Relaxed structures: In2PAs

In In2PAs, every In atom was replaced by Al or Ga. Each began in the structure of In2PAs, and the atoms and the lattice relaxed within its symmetry.

In2PAs (P3m1), relaxed in LDA (VASP):
{"group": "P3m1", "cell": {"a": 4.185, "c": 6.883}, "sites": [["As", "1b", "1/3", "2/3", 0.8735], ["In", "1a", 0, 0, 0.0078], ["In", "1b", "1/3", "2/3", 0.4936], ["P", "1a", 0, 0, 0.3761]]}

Al2PAs (P3m1), relaxed in LDA (VASP):
{"group": "P3m1", "cell": {"a": 3.911, "c": 6.429}, "sites": [["Al", "1a", 0, 0, 0.0081], ["Al", "1b", "1/3", "2/3", 0.493], ["As", "1b", "1/3", "2/3", 0.8738], ["P", "1a", 0, 0, 0.3762]]}

Ga2PAs (P3m1), relaxed in LDA (VASP):
{"group": "P3m1", "cell": {"a": 3.876, "c": 6.397}, "sites": [["As", "1b", "1/3", "2/3", 0.8738], ["Ga", "1a", 0, 0, 0.0086], ["Ga", "1b", "1/3", "2/3", 0.4933], ["P", "1a", 0, 0, 0.3753]]}
